Relaxed structures from a DFT study of Ge on C's site in C (Fd-3m)

They can include metastable forms and reference structures, such as a clean host or a free molecule. Learned potentials proposed many of the starting structures, and made any amorphous part.

A periodic cell (C127Ge), relaxed in r2SCAN:
128
Lattice="7.1195 -7.1195 0 7.1195 0 7.1195 0 -7.1195 7.1195" pbc="T T T"
C 4.873 -3.982 1.331
C 3.137 -2.246 1.332
C 6.541 -5.651 1.467
C 1.469 -0.579 1.469
C 3.996 -4.892 2.226
C 2.226 -3.122 2.227
C 7.581 -8.49 2.261
C 5.746 -6.657 2.261
C 6.676 -7.563 3.122
C 4.874 -5.787 3.136
C 8.454 -5.786 3.123
C 3.114 -4.005 3.113
C 6.678 -3.983 3.136
C 1.333 -2.246 3.136
C 4.896 -2.223 3.113
C 3.137 -0.442 3.135
C 7.567 -10.234 4.004
C 5.784 -8.454 4.006
C 9.345 -8.456 4.012
C 4.003 -6.671 4.004
C 7.563 -6.674 4.01
C 2.226 -4.892 3.996
C 5.781 -4.892 4.012
C 4.003 -3.114 4.004
C 6.676 -9.343 4.895
C 4.896 -7.564 4.895
C 8.455 -7.564 4.897
C 3.137 -5.787 4.873
C 6.675 -5.784 4.897
C 10.234 -5.785 4.894
C 1.333 -3.983 4.872
C 4.896 -4.005 4.895
C 8.455 -4.005 4.895
C 3.114 -2.223 4.895
C 6.678 -2.246 4.872
C 4.873 -0.441 4.872
C 7.581 -11.977 5.747
C 2.26 -6.655 5.746
C 5.784 -10.232 5.784
C 9.345 -10.226 5.781
C 4.005 -8.454 5.784
C 7.563 -8.453 5.785
C 11.115 -8.456 5.781
C 5.785 -6.674 5.785
C 9.342 -6.674 5.785
C 4.011 -4.892 5.781
C 7.563 -4.895 5.785
C 5.781 -3.122 5.782
C 1.469 -5.65 6.539
C 6.541 -0.577 6.54
C 6.676 -11.116 6.675
C 4.896 -9.343 6.674
C 8.455 -9.34 6.673
C 3.124 -7.563 6.675
C 6.675 -7.563 6.674
C 10.231 -7.564 6.673
C 4.899 -5.784 6.673
C 8.454 -5.784 6.674
C 12.006 -5.785 6.675
C 3.137 -3.983 6.676
C 6.675 -4.008 6.673
C 10.234 -4.005 6.674
C 4.873 -2.246 6.677
C 8.454 -2.233 6.675
C 9.38 -11.976 7.545
C 12.865 -8.491 7.546
Ge 7.564 -13.794 7.563
C 5.746 -11.976 7.581
C 4.003 -10.234 7.566
C 7.563 -10.228 7.564
C 11.123 -10.233 7.561
C 2.261 -8.492 7.582
C 5.785 -8.453 7.563
C 9.342 -8.453 7.564
C 4.009 -6.674 7.564
C 7.563 -6.674 7.564
C 11.117 -6.674 7.564
C 5.784 -4.895 7.564
C 9.342 -4.895 7.563
C 7.563 -3.12 7.564
C 8.453 -11.115 8.452
C 6.675 -9.34 8.454
C 10.234 -9.343 8.453
C 4.899 -7.564 8.454
C 8.454 -7.563 8.453
C 12.006 -7.563 8.452
C 3.123 -5.785 8.452
C 6.675 -5.784 8.453
C 10.231 -5.784 8.454
C 4.896 -4.005 8.453
C 8.455 -4.008 8.454
C 6.676 -2.233 8.453
C 11.125 -12.014 9.343
C 5.781 -10.226 9.346
C 9.343 -10.232 9.343
C 12.903 -10.236 9.344
C 4.011 -8.456 9.346
C 7.564 -8.453 9.342
C 11.12 -8.454 9.343
C 5.785 -6.674 9.342
C 9.342 -6.674 9.342
C 7.563 -4.895 9.342
C 9.38 -13.812 9.381
C 7.545 -11.976 9.381
C 10.234 -11.124 10.233
C 8.455 -9.343 10.232
C 12.015 -9.343 10.233
C 6.674 -7.564 10.23
C 10.234 -7.563 10.233
C 4.896 -5.784 10.233
C 8.455 -5.784 10.23
C 6.676 -4.005 10.233
C 11.123 -13.796 11.124
C 9.343 -12.014 11.126
C 12.903 -12.014 11.121
C 7.561 -10.234 11.123
C 11.123 -10.234 11.123
C 5.781 -8.456 11.115
C 9.343 -8.454 11.121
C 7.563 -6.674 11.117
C 12.015 -11.124 12.014
C 10.234 -9.343 12.014
C 8.453 -7.563 12.005
C 6.676 -5.785 12.005
C 12.865 -13.81 12.866
C 11.121 -12.014 12.903
C 9.343 -10.236 12.903
C 7.545 -8.492 12.865

A periodic cell (C127Ge, charge +1, atomic moments summing to 0.8 μB), relaxed in r2SCAN:
128
Lattice="7.1195 -7.1195 0 7.1195 0 7.1195 0 -7.1195 7.1195" pbc="T T T"
C 4.869 -3.982 1.333
C 3.134 -2.245 1.331
C 6.535 -5.655 1.46
C 1.459 -0.575 1.465
C 3.996 -4.891 2.226
C 2.228 -3.12 2.225
C 7.583 -8.49 2.261
C 5.751 -6.657 2.256
C 6.673 -7.561 3.121
C 4.869 -5.784 3.134
C 8.452 -5.786 3.122
C 3.109 -4.004 3.113
C 6.669 -3.984 3.132
C 1.33 -2.244 3.135
C 4.892 -2.222 3.112
C 3.132 -0.442 3.135
C 7.568 -10.23 4.004
C 5.784 -8.452 4.005
C 9.346 -8.455 4.013
C 4.006 -6.67 4.001
C 7.564 -6.673 4.008
C 2.227 -4.891 3.997
C 5.783 -4.892 4.01
C 4.005 -3.113 4.003
C 6.67 -9.342 4.894
C 4.892 -7.563 4.894
C 8.451 -7.562 4.898
C 3.134 -5.786 4.872
C 6.672 -5.783 4.897
C 10.231 -5.782 4.894
C 1.328 -3.98 4.87
C 4.892 -4.004 4.894
C 8.453 -4.003 4.894
C 3.109 -2.223 4.894
C 6.669 -2.244 4.872
C 4.868 -0.442 4.871
C 7.583 -11.975 5.745
C 2.263 -6.654 5.746
C 5.783 -10.231 5.784
C 9.345 -10.225 5.781
C 4.005 -8.452 5.784
C 7.563 -8.452 5.783
C 11.116 -8.455 5.781
C 5.785 -6.673 5.784
C 9.344 -6.672 5.784
C 4.012 -4.89 5.78
C 7.565 -4.893 5.784
C 5.782 -3.12 5.782
C 1.458 -5.653 6.541
C 6.534 -0.573 6.542
C 6.673 -11.115 6.674
C 4.892 -9.341 6.673
C 8.451 -9.338 6.673
C 3.121 -7.56 6.676
C 6.672 -7.562 6.673
C 10.226 -7.562 6.673
C 4.895 -5.782 6.672
C 8.451 -5.783 6.673
C 12 -5.784 6.673
C 3.133 -3.982 6.675
C 6.672 -4.006 6.673
C 10.23 -4.002 6.673
C 4.868 -2.245 6.674
C 8.451 -2.23 6.677
C 9.381 -11.975 7.543
C 12.869 -8.487 7.546
Ge 7.567 -13.79 7.565
C 5.749 -11.978 7.578
C 4.006 -10.235 7.565
C 7.564 -10.227 7.562
C 11.123 -10.231 7.56
C 2.264 -8.49 7.582
C 5.785 -8.452 7.562
C 9.343 -8.452 7.564
C 4.011 -6.672 7.565
C 7.564 -6.673 7.562
C 11.119 -6.673 7.563
C 5.785 -4.894 7.563
C 9.343 -4.894 7.562
C 7.563 -3.119 7.564
C 8.451 -11.115 8.451
C 6.673 -9.339 8.453
C 10.23 -9.342 8.453
C 4.896 -7.564 8.454
C 8.451 -7.562 8.452
C 12 -7.562 8.452
C 3.119 -5.784 8.451
C 6.672 -5.784 8.452
C 10.226 -5.783 8.453
C 4.892 -4.003 8.452
C 8.452 -4.007 8.454
C 6.673 -2.23 8.452
C 11.127 -12.013 9.342
C 5.783 -10.225 9.344
C 9.344 -10.231 9.342
C 12.904 -10.235 9.342
C 4.013 -8.455 9.346
C 7.565 -8.452 9.342
C 11.121 -8.453 9.344
C 5.785 -6.672 9.342
C 9.343 -6.673 9.342
C 7.563 -4.894 9.342
C 9.382 -13.812 9.38
C 7.554 -11.983 9.374
C 10.232 -11.124 10.231
C 8.453 -9.342 10.232
C 12.013 -9.342 10.232
C 6.672 -7.563 10.228
C 10.23 -7.563 10.233
C 4.892 -5.784 10.233
C 8.452 -5.782 10.229
C 6.673 -4.003 10.233
C 11.123 -13.796 11.124
C 9.344 -12.012 11.125
C 12.904 -12.013 11.12
C 7.567 -10.234 11.121
C 11.125 -10.233 11.121
C 5.783 -8.454 11.116
C 9.344 -8.452 11.122
C 7.564 -6.672 11.116
C 12.012 -11.123 12.012
C 10.232 -9.343 12.012
C 8.45 -7.559 12.005
C 6.674 -5.784 12.004
C 12.869 -13.808 12.868
C 11.121 -12.011 12.903
C 9.344 -10.232 12.903
C 7.554 -8.485 12.869

A periodic cell (C279Ge), relaxed in r2SCAN:
280
Lattice="0 -7.1195 10.6792 -7.1195 -10.6792 0 10.6792 0 -7.1195" pbc="T T T"
Ge 4.005 -10.235 -6.674
C 9.302 -1.378 -6.694
C 4.893 -7.553 -5.785
C 6.676 -5.78 -5.785
C 8.452 -4.008 -5.784
C 8.444 -0.445 -5.786
C 2.976 -9.206 -5.647
C 2.182 -10.216 -4.853
C 3.985 -8.411 -4.853
C 5.784 -6.67 -4.894
C 7.564 -4.894 -4.893
C 5.782 -3.115 -4.894
C 9.345 -3.118 -4.894
C 7.561 -1.336 -4.895
C 3.115 -11.123 -3.994
C 1.303 -9.344 -3.973
C 4.893 -9.343 -3.995
C 6.672 -7.564 -4.006
C 3.113 -7.532 -3.974
C 4.893 -5.778 -4.002
C 6.675 -4.003 -4.005
C 4.894 -2.225 -4.004
C 8.455 -2.224 -4.006
C 6.671 -0.445 -4.002
C 2.224 -12.014 -3.111
C 0.428 -10.232 -3.098
C 4.003 -10.232 -3.109
C 5.783 -8.453 -3.113
C 2.217 -8.446 -3.101
C 0.444 -6.672 -3.113
C 4 -6.656 -3.099
C 7.563 -6.675 -3.116
C 2.225 -4.891 -3.111
C 5.785 -4.891 -3.115
C 4.004 -3.113 -3.113
C 7.566 -3.114 -3.116
C 5.785 -1.336 -3.114
C 3.114 -12.906 -2.222
C -2.221 -11.124 -2.226
C 1.331 -11.124 -2.22
C 4.895 -11.123 -2.223
C -0.453 -9.343 -2.215
C 3.111 -9.341 -2.22
C 1.331 -7.56 -2.217
C 4.89 -7.56 -2.223
C -0.444 -5.783 -2.224
C 3.115 -5.774 -2.215
C 6.673 -5.784 -2.227
C 1.336 -4.006 -2.225
C 4.895 -4.002 -2.223
C 8.454 -4.004 -2.227
C 3.115 -2.223 -2.223
C 6.676 -2.225 -2.225
C 2.224 -13.795 -1.335
C 0.445 -12.015 -1.333
C 4.004 -12.01 -1.337
C -1.337 -10.234 -1.33
C 2.222 -10.233 -1.332
C 5.784 -10.233 -1.334
C 0.442 -8.452 -1.329
C 4.002 -8.453 -1.333
C 7.561 -8.455 -1.339
C -3.102 -8.447 -1.34
C -1.331 -6.671 -1.334
C 2.224 -6.671 -1.33
C 5.779 -6.674 -1.339
C 0.447 -4.896 -1.334
C 4.005 -4.891 -1.33
C 7.564 -4.895 -1.338
C 2.227 -3.117 -1.333
C 5.788 -3.115 -1.335
C 4.009 -1.335 -1.334
C 4.894 -12.895 -0.454
C 6.664 -7.564 -0.455
C 8.451 -5.786 -0.451
C 3.115 -14.682 -0.449
C 1.335 -12.905 -0.444
C -3.993 -11.123 -0.443
C -0.444 -11.124 -0.443
C 3.112 -11.123 -0.445
C -2.221 -9.341 -0.443
C 1.333 -9.342 -0.442
C 4.891 -9.344 -0.446
C -0.444 -7.562 -0.442
C 3.113 -7.563 -0.443
C -3.974 -7.532 -0.445
C -2.216 -5.775 -0.445
C 1.336 -5.784 -0.442
C 4.894 -5.785 -0.444
C -0.444 -4.007 -0.446
C 3.119 -4.006 -0.441
C 6.677 -4.006 -0.446
C 1.336 -2.234 -0.443
C 4.901 -2.228 -0.444
C 0.447 -13.796 0.445
C 4.007 -13.778 0.428
C -1.331 -12.015 0.446
C 2.223 -12.012 0.445
C 5.784 -12.01 0.441
C -3.108 -10.234 0.447
C 0.445 -10.233 0.446
C 4.002 -10.234 0.444
C -1.333 -8.452 0.448
C 2.224 -8.454 0.447
C 5.779 -8.456 0.441
C -4.853 -8.412 0.426
C -3.098 -6.657 0.443
C 0.446 -6.673 0.448
C 4.004 -6.675 0.446
C 7.549 -6.679 0.427
C -1.331 -4.892 0.446
C 2.227 -4.897 0.448
C 5.789 -4.9 0.445
C 9.344 -4.896 0.44
C 0.447 -3.121 0.446
C 4.023 -3.131 0.449
C 2.268 -1.376 0.465
C 1.336 -14.686 1.335
C -3.972 -12.935 1.337
C -0.443 -12.905 1.335
C 3.114 -12.9 1.331
C -2.218 -11.126 1.338
C 1.334 -11.122 1.334
C 4.891 -11.124 1.332
C -3.995 -9.344 1.335
C -0.443 -9.342 1.337
C 3.114 -9.344 1.334
C 6.666 -9.348 1.33
C -2.221 -7.56 1.336
C 1.335 -7.564 1.336
C 4.892 -7.566 1.334
C 8.424 -7.566 1.303
C -0.444 -5.785 1.337
C 3.116 -5.787 1.337
C 6.673 -5.789 1.331
C 10.235 -5.786 1.323
C 1.338 -4.01 1.339
C 4.905 -4.015 1.335
C -0.444 -2.235 1.335
C -5.647 -11.262 1.473
C 4.023 -15.532 2.182
C -1.331 -13.798 2.225
C 2.224 -13.791 2.223
C -3.1 -12.02 2.232
C 0.445 -12.012 2.224
C 4.002 -12.012 2.222
C -1.331 -10.233 2.226
C 2.224 -10.233 2.224
C 5.779 -10.237 2.222
C -3.111 -8.453 2.226
C 0.447 -8.454 2.226
C 4.003 -8.455 2.224
C 7.551 -8.463 2.217
C -1.333 -6.674 2.227
C 2.226 -6.676 2.226
C 5.783 -6.678 2.223
C 9.303 -6.695 2.181
C 0.447 -4.898 2.227
C 4.008 -4.9 2.226
C 7.563 -4.897 2.223
C 2.233 -3.129 2.233
C -6.655 -12.056 2.268
C -4.853 -10.252 2.267
C 1.326 -16.466 3.114
C -0.447 -14.684 3.114
C 3.114 -14.674 3.114
C -5.784 -12.936 3.146
C -2.218 -12.907 3.117
C 1.332 -12.899 3.114
C 4.893 -12.901 3.112
C -3.974 -11.124 3.146
C -0.444 -11.123 3.115
C 3.113 -11.122 3.113
C 6.664 -11.132 3.113
C 8.423 -9.376 3.114
C -2.22 -9.343 3.118
C 1.335 -9.344 3.114
C 4.892 -9.346 3.113
C -0.443 -7.564 3.116
C 3.115 -7.565 3.114
C 6.669 -7.569 3.111
C -2.226 -5.785 3.115
C 1.337 -5.787 3.116
C 4.895 -5.788 3.114
C -0.444 -4.01 3.118
C 3.119 -4.013 3.119
C -1.335 -15.575 4.003
C 2.183 -15.532 4.022
C -3.112 -13.796 4.006
C 0.43 -13.779 4.005
C 4.002 -13.787 4.004
C -4.888 -12.02 4.017
C -1.335 -12.011 4.007
C 2.224 -12.011 4.003
C 5.779 -12.016 4.004
C 7.547 -10.251 4.002
C -3.1 -10.235 4.02
C 0.446 -10.234 4.004
C 4.003 -10.235 4.003
C -1.333 -8.454 4.004
C 2.226 -8.455 4.003
C 5.782 -8.457 4.003
C 0.447 -6.676 4.005
C 4.006 -6.677 4.004
C 7.559 -6.676 4.002
C -1.335 -4.897 4.005
C 2.228 -4.9 4.008
C 0.448 -3.132 4.021
C -0.447 -16.463 4.893
C -2.223 -14.685 4.893
C 1.304 -14.653 4.894
C -4.001 -12.906 4.899
C -0.452 -12.897 4.893
C 3.112 -12.898 4.896
C -2.218 -11.122 4.901
C 1.335 -11.123 4.893
C 4.893 -11.123 4.895
C -4.005 -9.343 4.896
C -0.444 -9.344 4.893
C 3.115 -9.345 4.893
C 6.669 -9.348 4.894
C -2.226 -7.565 4.892
C 1.337 -7.566 4.893
C 4.895 -7.567 4.893
C -0.445 -5.787 4.893
C 3.117 -5.788 4.894
C 1.336 -4.015 4.903
C -3.111 -15.575 5.78
C 0.432 -15.567 5.79
C -4.892 -13.795 5.784
C -1.338 -13.792 5.785
C 2.218 -13.78 5.791
C -3.112 -12.014 5.788
C 0.443 -12.014 5.781
C 4.003 -12.01 5.786
C -1.331 -10.236 5.784
C 2.226 -10.234 5.783
C 0.447 -8.456 5.781
C 4.005 -8.456 5.783
C -1.336 -6.676 5.78
C 2.227 -6.677 5.782
C 5.787 -6.675 5.78
C 0.446 -4.9 5.786
C -2.216 -16.464 6.666
C -4 -14.683 6.669
C -0.45 -14.68 6.677
C -2.225 -12.904 6.675
C 1.332 -12.897 6.677
C -4.005 -11.123 6.673
C -0.443 -11.131 6.668
C 3.114 -11.122 6.676
C -2.228 -9.347 6.668
C 1.336 -9.347 6.67
C -0.447 -7.567 6.668
C 3.119 -7.565 6.67
C 1.338 -5.786 6.671
C -3.098 -17.352 7.548
C 0.445 -10.25 7.549
C -4.887 -15.569 7.551
C -1.334 -15.571 7.565
C -3.114 -13.793 7.563
C -1.335 -12.017 7.562
C -3.117 -10.235 7.561
C -1.341 -8.462 7.55
C 2.227 -8.456 7.561
C 0.446 -6.677 7.557
C -3.973 -16.464 8.424
C -5.785 -14.654 8.422
C -4.004 -12.898 8.45
C -0.445 -9.375 8.423
C 1.335 -7.565 8.444
C -2.219 -14.68 8.453
C -2.227 -11.129 8.45
C -4.852 -17.335 9.303
C -4.89 -13.781 9.337
C -3.115 -12.014 9.341
C -1.341 -10.247 9.338
C 0.427 -8.497 9.302
C -5.647 -16.326 10.096
C -0.583 -7.703 10.096

A periodic cell (C279Ge, charge +1, atomic moments summing to 0.8 μB), relaxed in r2SCAN:
280
Lattice="0 -7.1195 10.6792 -7.1195 -10.6792 0 10.6792 0 -7.1195" pbc="T T T"
Ge 4 -10.235 -6.675
C 9.299 -1.378 -6.693
C 4.893 -7.553 -5.785
C 6.676 -5.78 -5.785
C 8.452 -4.008 -5.785
C 8.443 -0.445 -5.786
C 2.977 -9.206 -5.646
C 2.179 -10.216 -4.852
C 3.983 -8.411 -4.852
C 5.782 -6.67 -4.894
C 7.562 -4.894 -4.893
C 5.78 -3.115 -4.894
C 9.341 -3.118 -4.894
C 7.558 -1.336 -4.895
C 3.114 -11.123 -3.994
C 1.303 -9.344 -3.973
C 4.893 -9.344 -3.994
C 6.673 -7.564 -4.005
C 3.113 -7.532 -3.973
C 4.893 -5.778 -4.002
C 6.675 -4.003 -4.005
C 4.893 -2.225 -4.004
C 8.455 -2.224 -4.006
C 6.671 -0.445 -4.002
C 2.221 -12.014 -3.111
C 0.426 -10.232 -3.098
C 4.001 -10.233 -3.108
C 5.781 -8.453 -3.112
C 2.215 -8.447 -3.1
C 0.442 -6.672 -3.113
C 3.999 -6.656 -3.099
C 7.561 -6.675 -3.116
C 2.223 -4.891 -3.112
C 5.783 -4.891 -3.115
C 4.002 -3.114 -3.114
C 7.563 -3.114 -3.116
C 5.783 -1.336 -3.115
C 3.114 -12.906 -2.222
C -2.22 -11.124 -2.227
C 1.331 -11.124 -2.219
C 4.896 -11.124 -2.222
C -0.452 -9.343 -2.215
C 3.111 -9.342 -2.219
C 1.331 -7.56 -2.216
C 4.891 -7.56 -2.222
C -0.443 -5.783 -2.225
C 3.115 -5.775 -2.215
C 6.673 -5.784 -2.227
C 1.336 -4.007 -2.226
C 4.895 -4.003 -2.223
C 8.454 -4.004 -2.227
C 3.115 -2.224 -2.223
C 6.676 -2.225 -2.225
C 2.221 -13.795 -1.336
C 0.443 -12.015 -1.333
C 4.001 -12.011 -1.337
C -1.339 -10.234 -1.33
C 2.22 -10.233 -1.332
C 5.781 -10.233 -1.334
C 0.44 -8.452 -1.329
C 3.999 -8.453 -1.333
C 7.559 -8.455 -1.339
C -3.104 -8.447 -1.34
C -1.333 -6.671 -1.335
C 2.222 -6.671 -1.329
C 5.778 -6.674 -1.338
C 0.444 -4.896 -1.334
C 4.003 -4.891 -1.33
C 7.562 -4.894 -1.338
C 2.224 -3.117 -1.334
C 5.785 -3.115 -1.335
C 4.007 -1.336 -1.335
C 4.895 -12.897 -0.453
C 6.665 -7.565 -0.454
C 8.451 -5.786 -0.451
C 3.115 -14.683 -0.449
C 1.335 -12.905 -0.444
C -3.992 -11.124 -0.444
C -0.444 -11.125 -0.443
C 3.113 -11.123 -0.445
C -2.221 -9.342 -0.444
C 1.334 -9.343 -0.442
C 4.891 -9.344 -0.445
C -0.444 -7.562 -0.442
C 3.113 -7.563 -0.442
C -3.973 -7.533 -0.446
C -2.216 -5.776 -0.446
C 1.335 -5.784 -0.442
C 4.894 -5.785 -0.444
C -0.444 -4.008 -0.446
C 3.119 -4.007 -0.441
C 6.676 -4.006 -0.445
C 1.335 -2.235 -0.443
C 4.901 -2.228 -0.444
C 0.444 -13.796 0.445
C 4.003 -13.78 0.429
C -1.333 -12.015 0.446
C 2.221 -12.013 0.444
C 5.782 -12.011 0.441
C -3.11 -10.234 0.447
C 0.442 -10.233 0.446
C 4 -10.234 0.444
C -1.335 -8.452 0.447
C 2.222 -8.454 0.447
C 5.777 -8.456 0.441
C -4.856 -8.412 0.427
C -3.101 -6.658 0.444
C 0.444 -6.674 0.448
C 4.002 -6.675 0.446
C 7.546 -6.678 0.427
C -1.333 -4.893 0.445
C 2.224 -4.896 0.448
C 5.786 -4.899 0.445
C 9.341 -4.896 0.44
C 0.444 -3.121 0.446
C 4.02 -3.13 0.448
C 2.265 -1.376 0.464
C 1.336 -14.686 1.335
C -3.972 -12.935 1.338
C -0.442 -12.906 1.335
C 3.114 -12.9 1.331
C -2.218 -11.126 1.338
C 1.334 -11.123 1.334
C 4.891 -11.124 1.333
C -3.993 -9.344 1.335
C -0.443 -9.343 1.336
C 3.114 -9.344 1.335
C 6.666 -9.348 1.33
C -2.22 -7.56 1.336
C 1.335 -7.564 1.336
C 4.892 -7.566 1.334
C 8.423 -7.567 1.302
C -0.443 -5.784 1.337
C 3.116 -5.787 1.337
C 6.672 -5.788 1.331
C 10.235 -5.787 1.323
C 1.338 -4.01 1.339
C 4.904 -4.014 1.335
C -0.444 -2.236 1.334
C -5.644 -11.262 1.473
C 4.018 -15.535 2.185
C -1.334 -13.798 2.225
C 2.221 -13.791 2.223
C -3.103 -12.021 2.232
C 0.443 -12.013 2.224
C 4 -12.013 2.223
C -1.334 -10.233 2.226
C 2.222 -10.234 2.224
C 5.777 -10.238 2.222
C -3.113 -8.453 2.226
C 0.444 -8.454 2.226
C 4.001 -8.456 2.224
C 7.548 -8.463 2.217
C -1.335 -6.674 2.227
C 2.223 -6.676 2.226
C 5.78 -6.677 2.223
C 9.3 -6.694 2.181
C 0.444 -4.897 2.227
C 4.006 -4.9 2.226
C 7.56 -4.897 2.223
C 2.23 -3.128 2.232
C -6.661 -12.054 2.265
C -4.856 -10.252 2.266
C 1.325 -16.466 3.114
C -0.447 -14.684 3.114
C 3.114 -14.674 3.115
C -5.782 -12.934 3.145
C -2.217 -12.908 3.118
C 1.332 -12.9 3.114
C 4.893 -12.901 3.112
C -3.973 -11.125 3.146
C -0.443 -11.123 3.115
C 3.113 -11.123 3.113
C 6.665 -11.132 3.113
C 8.423 -9.376 3.113
C -2.22 -9.343 3.118
C 1.335 -9.344 3.114
C 4.892 -9.346 3.113
C -0.443 -7.564 3.115
C 3.115 -7.565 3.114
C 6.669 -7.568 3.112
C -2.226 -5.785 3.115
C 1.336 -5.787 3.116
C 4.895 -5.788 3.114
C -0.445 -4.009 3.118
C 3.12 -4.013 3.118
C -1.338 -15.575 4.003
C 2.18 -15.532 4.022
C -3.114 -13.796 4.005
C 0.427 -13.78 4.005
C 4 -13.788 4.004
C -4.891 -12.02 4.017
C -1.337 -12.011 4.006
C 2.221 -12.011 4.003
C 5.777 -12.016 4.004
C 7.545 -10.251 4.002
C -3.102 -10.235 4.019
C 0.444 -10.234 4.003
C 4.001 -10.235 4.003
C -1.335 -8.454 4.004
C 2.224 -8.455 4.003
C 5.779 -8.457 4.003
C 0.444 -6.676 4.005
C 4.003 -6.677 4.004
C 7.556 -6.676 4.003
C -1.338 -4.897 4.005
C 2.225 -4.9 4.007
C 0.444 -3.131 4.019
C -0.447 -16.463 4.894
C -2.223 -14.685 4.893
C 1.304 -14.654 4.895
C -4 -12.907 4.899
C -0.451 -12.898 4.893
C 3.112 -12.898 4.896
C -2.218 -11.123 4.901
C 1.335 -11.123 4.893
C 4.893 -11.123 4.895
C -4.004 -9.344 4.897
C -0.443 -9.345 4.893
C 3.115 -9.345 4.892
C 6.669 -9.348 4.894
C -2.226 -7.565 4.892
C 1.337 -7.566 4.893
C 4.895 -7.566 4.893
C -0.445 -5.786 4.893
C 3.117 -5.787 4.894
C 1.337 -4.014 4.902
C -3.113 -15.575 5.78
C 0.43 -15.568 5.79
C -4.895 -13.795 5.784
C -1.34 -13.792 5.784
C 2.216 -13.78 5.791
C -3.115 -12.015 5.787
C 0.44 -12.015 5.781
C 4.001 -12.011 5.785
C -1.334 -10.237 5.784
C 2.224 -10.234 5.782
C 0.444 -8.456 5.781
C 4.003 -8.456 5.782
C -1.338 -6.676 5.781
C 2.225 -6.677 5.782
C 5.784 -6.675 5.78
C 0.443 -4.899 5.785
C -2.216 -16.464 6.666
C -4 -14.683 6.669
C -0.449 -14.68 6.677
C -2.225 -12.905 6.674
C 1.332 -12.898 6.677
C -4.005 -11.123 6.673
C -0.443 -11.131 6.667
C 3.114 -11.122 6.676
C -2.228 -9.348 6.667
C 1.336 -9.347 6.669
C -0.447 -7.567 6.668
C 3.119 -7.565 6.67
C 1.338 -5.786 6.67
C -3.1 -17.353 7.548
C 0.442 -10.25 7.548
C -1.343 -8.462 7.55
C -4.89 -15.57 7.551
C -1.336 -15.572 7.565
C -3.116 -13.794 7.563
C -1.337 -12.018 7.562
C -3.119 -10.236 7.561
C 2.224 -8.456 7.56
C 0.443 -6.677 7.557
C -3.972 -16.463 8.423
C -5.783 -14.655 8.424
C -4.003 -12.899 8.45
C -2.227 -11.129 8.45
C -0.445 -9.376 8.422
C 1.335 -7.565 8.443
C -2.218 -14.68 8.453
C -4.855 -17.336 9.303
C -4.892 -13.782 9.337
C -3.118 -12.015 9.342
C -1.343 -10.248 9.337
C 0.425 -8.498 9.301
C -5.643 -16.326 10.097
C -0.582 -7.704 10.096

A periodic cell (C127Ge, charge +1, net moment 1 μB), relaxed in HSE06:
128
Lattice="7.1195 -7.1195 0 7.1195 0 7.1195 0 -7.1195 7.1195" pbc="T T T"
C 4.868 -3.98 1.334
C 3.133 -2.243 1.333
C 6.53 -5.652 1.464
C 1.46 -0.576 1.466
C 3.997 -4.891 2.225
C 2.227 -3.121 2.225
C 7.58 -8.49 2.261
C 5.749 -6.659 2.259
C 6.673 -7.562 3.123
C 4.868 -5.783 3.135
C 8.452 -5.786 3.122
C 3.109 -4.003 3.112
C 6.668 -3.983 3.133
C 1.329 -2.245 3.135
C 4.892 -2.222 3.113
C 3.133 -0.443 3.134
C 7.566 -10.232 4.003
C 5.784 -8.453 4.005
C 9.346 -8.455 4.011
C 4.004 -6.672 4.002
C 7.564 -6.673 4.009
C 2.227 -4.89 3.995
C 5.783 -4.892 4.01
C 4.005 -3.113 4.003
C 6.672 -9.342 4.894
C 4.893 -7.562 4.894
C 8.452 -7.563 4.897
C 3.133 -5.784 4.872
C 6.672 -5.783 4.897
C 10.23 -5.783 4.894
C 1.329 -3.982 4.871
C 4.892 -4.004 4.894
C 8.452 -4.004 4.894
C 3.109 -2.223 4.894
C 6.667 -2.242 4.874
C 4.868 -0.443 4.871
C 7.58 -11.975 5.745
C 2.263 -6.656 5.745
C 5.784 -10.231 5.783
C 9.346 -10.225 5.78
C 4.007 -8.453 5.783
C 7.563 -8.452 5.784
C 11.116 -8.455 5.78
C 5.785 -6.673 5.784
C 9.342 -6.673 5.784
C 4.013 -4.89 5.78
C 7.564 -4.894 5.784
C 5.783 -3.12 5.782
C 1.46 -5.651 6.54
C 6.531 -0.573 6.543
C 6.673 -11.114 6.674
C 4.893 -9.341 6.673
C 8.452 -9.339 6.672
C 3.122 -7.561 6.675
C 6.673 -7.562 6.673
C 10.226 -7.563 6.673
C 4.897 -5.782 6.672
C 8.451 -5.784 6.673
C 11.999 -5.784 6.674
C 3.133 -3.982 6.673
C 6.672 -4.007 6.673
C 10.23 -4.003 6.673
C 4.868 -2.245 6.673
C 8.451 -2.232 6.676
C 9.383 -11.975 7.546
C 12.868 -8.488 7.549
Ge 7.572 -13.793 7.562
C 5.749 -11.977 7.577
C 4.004 -10.233 7.564
C 7.564 -10.227 7.562
C 11.124 -10.232 7.562
C 2.264 -8.49 7.579
C 5.786 -8.452 7.562
C 9.342 -8.452 7.563
C 4.011 -6.673 7.563
C 7.564 -6.673 7.563
C 11.117 -6.673 7.563
C 5.785 -4.894 7.564
C 9.342 -4.894 7.562
C 7.564 -3.119 7.564
C 8.452 -11.114 8.45
C 6.672 -9.339 8.453
C 10.23 -9.342 8.452
C 4.897 -7.563 8.453
C 8.451 -7.562 8.452
C 11.999 -7.562 8.452
C 3.122 -5.784 8.451
C 6.673 -5.784 8.452
C 10.226 -5.782 8.453
C 4.893 -4.004 8.452
C 8.452 -4.007 8.453
C 6.673 -2.232 8.452
C 11.127 -12.012 9.343
C 5.783 -10.225 9.344
C 9.344 -10.23 9.343
C 12.903 -10.235 9.343
C 4.013 -8.455 9.345
C 7.564 -8.451 9.342
C 11.12 -8.453 9.344
C 5.785 -6.672 9.342
C 9.342 -6.673 9.342
C 7.563 -4.894 9.342
C 9.383 -13.809 9.38
C 7.557 -11.982 9.374
C 10.232 -11.123 10.232
C 8.452 -9.341 10.231
C 12.012 -9.342 10.232
C 6.672 -7.563 10.229
C 10.23 -7.562 10.232
C 4.893 -5.783 10.232
C 8.451 -5.782 10.229
C 6.672 -4.004 10.232
C 11.124 -13.794 11.123
C 9.344 -12.013 11.125
C 12.903 -12.012 11.12
C 7.568 -10.232 11.123
C 11.124 -10.232 11.123
C 5.783 -8.454 11.115
C 9.344 -8.452 11.121
C 7.564 -6.672 11.117
C 12.012 -11.123 12.013
C 10.232 -9.342 12.013
C 8.451 -7.56 12.003
C 6.673 -5.784 12.003
C 12.869 -13.806 12.867
C 11.12 -12.012 12.902
C 9.344 -10.234 12.902
C 7.557 -8.483 12.872
